Relaxed structures: ZrSnSe4

Biaxial strain was applied to a sheet of ZrSnSe4 in its plane. Positive strain is tensile. Only the atoms relaxed in the strained cells.

A sheet of ZrSnSe4, relaxed in PBEsol (GPAW):
6
Lattice="3.6996 0 0 0 6.6861 0 0 0 16.1932" pbc="T T F"
Se 1.85 1.075 6.496
Se 0 4.492 6.511
Zr 0 0 8.097
Sn 1.85 3.343 8.097
Se 0 2.194 9.683
Se 1.85 5.611 9.697

A sheet of ZrSnSe4, -1% biaxial strain in its plane, relaxed in PBEsol (GPAW):
6
Lattice="3.6619 0 0 0 6.6199 0 0 0 16.1932" pbc="T T F"
Se 1.831 1.066 6.479
Se 0 4.451 6.494
Zr 0 0 8.097
Sn 1.831 3.31 8.097
Se 0 2.169 9.7
Se 1.831 5.553 9.714

A sheet of ZrSnSe4, +1% biaxial strain in its plane, relaxed in PBEsol (GPAW):
6
Lattice="3.7359 0 0 0 6.7536 0 0 0 16.1932" pbc="T T F"
Se 1.868 1.083 6.514
Se 0 4.534 6.528
Zr 0 0 8.097
Sn 1.868 3.377 8.097
Se 0 2.219 9.665
Se 1.868 5.67 9.68

A sheet of ZrSnSe4, +2% biaxial strain in its plane, relaxed in PBEsol (GPAW):
6
Lattice="3.7729 0 0 0 6.8205 0 0 0 16.1932" pbc="T T F"
Se 1.886 1.091 6.532
Se 0 4.575 6.545
Zr 0 0 8.097
Sn 1.886 3.41 8.097
Se 0 2.246 9.648
Se 1.886 5.73 9.662
